Relaxed structures: MgCd2ZnO4

In MgCd2ZnO4, every Mg atom was replaced by Ca, Mn, Cu or Sn. Each began in the structure of MgCd2ZnO4, and the atoms and the lattice relaxed within its symmetry.

CaCd2ZnO4 (P3m1), relaxed in PBEsol (VASP):
{"group": "P3m1", "cell": {"a": 3.555, "c": 11.274}, "sites": [["Ca", "1a", 0, 0, 0.7421], ["Cd", "1a", 0, 0, 0.2616], ["Cd", "1c", "2/3", "1/3", 0.0005], ["O", "1a", 0, 0, 0.0662], ["O", "1a", 0, 0, 0.5411], ["O", "1c", "2/3", "1/3", 0.3249], ["O", "1c", "2/3", "1/3", 0.8059], ["Zn", "1c", "2/3", "1/3", 0.497]]}

CuCd2ZnO4 (P3m1), spin-polarized, relaxed in PBEsol (VASP):
{"group": "P3m1", "cell": {"a": 3.377, "c": 11.116}, "sites": [["Cd", "1a", 0, 0, 0.2579], ["Cd", "1c", "2/3", "1/3", 0.978], ["Cu", "1a", 0, 0, 0.7407], ["O", "1a", 0, 0, 0.0626], ["O", "1a", 0, 0, 0.5639], ["O", "1c", "2/3", "1/3", 0.3415], ["O", "1c", "2/3", "1/3", 0.7786], ["Zn", "1c", "2/3", "1/3", 0.5162]]}

SnCd2ZnO4 (P3m1), unstable to distortion according to a learned potential, relaxed in PBEsol (VASP):
{"group": "P3m1", "cell": {"a": 3.488, "c": 11.897}, "sites": [["Cd", "1a", 0, 0, 0.2596], ["Cd", "1c", "2/3", "1/3", 0.0073], ["O", "1a", 0, 0, 0.0747], ["O", "1a", 0, 0, 0.5324], ["O", "1c", "2/3", "1/3", 0.3269], ["O", "1c", "2/3", "1/3", 0.8193], ["Sn", "1a", 0, 0, 0.7295], ["Zn", "1c", "2/3", "1/3", 0.4897]]}

MnCd2ZnO4 (P3m1), held on the lattice of MgCd2ZnO4, spin-polarized, relaxed in PBEsol (VASP):
{"group": "P3m1", "cell": {"a": 3.395, "c": 11.215}, "sites": [["Cd", "1a", 0, 0, 0.2576], ["Cd", "1c", "2/3", "1/3", 0.9845], ["Mn", "1a", 0, 0, 0.7397], ["O", "1a", 0, 0, 0.0637], ["O", "1a", 0, 0, 0.5628], ["O", "1c", "2/3", "1/3", 0.3389], ["O", "1c", "2/3", "1/3", 0.7821], ["Zn", "1c", "2/3", "1/3", 0.5101]]}
